Relaxed structures: TiW3

Films of TiW3 with (010) faces were cut to different thicknesses. Each has the bulk's composition, and bare surfaces. Indices refer to the conventional cell of the ordered crystal (Cmmm). On the cubic axes of the simpler crystal in which Ti and W aren't told apart, (010) is of the type {110}. The in-plane lattice was held at the bulk's, and all atoms relaxed.

The (010) surface of TiW3 (Cmmm), 4.5 Å film, relaxed in PBEsol (Quantum ESPRESSO):
8
Lattice="8.8772 0 0 0 3.151 0 0 0 15.2378" pbc="T T F"
Ti 4.439 0 6.481
W 0 0 6.626
W 2.251 1.576 6.631
W 6.627 1.576 6.631
W 2.251 0 8.606
W 6.627 0 8.606
W 0 1.576 8.611
Ti 4.439 1.576 8.756

The (010) surface of TiW3 (Cmmm), 6.7 Å film, relaxed in PBEsol (Quantum ESPRESSO):
12
Lattice="8.8772 0 0 0 3.151 0 0 0 17.4756" pbc="T T F"
Ti 4.439 0 6.456
W 0 0 6.564
W 2.181 1.576 6.598
W 6.696 1.576 6.598
W 2.23 0 8.738
W 6.647 0 8.738
W 0 1.576 8.738
Ti 4.439 1.576 8.738
W 0 0 10.912
W 2.181 1.576 10.877
W 6.696 1.576 10.877
Ti 4.439 0 11.02

The (010) surface of TiW3 (Cmmm), 9.0 Å film, relaxed in PBEsol (Quantum ESPRESSO):
16
Lattice="8.8772 0 0 0 3.151 0 0 0 19.7134" pbc="T T F"
Ti 4.439 0 6.444
W 0 0 6.55
W 2.171 1.576 6.604
W 6.707 1.576 6.604
W 2.22 0 8.743
W 6.657 0 8.743
W 0 1.576 8.733
Ti 4.439 1.576 8.707
W 0 0 10.98
Ti 4.439 0 11.006
W 2.22 1.576 10.971
W 6.657 1.576 10.971
W 2.171 0 13.109
W 6.707 0 13.109
W 0 1.576 13.163
Ti 4.439 1.576 13.27
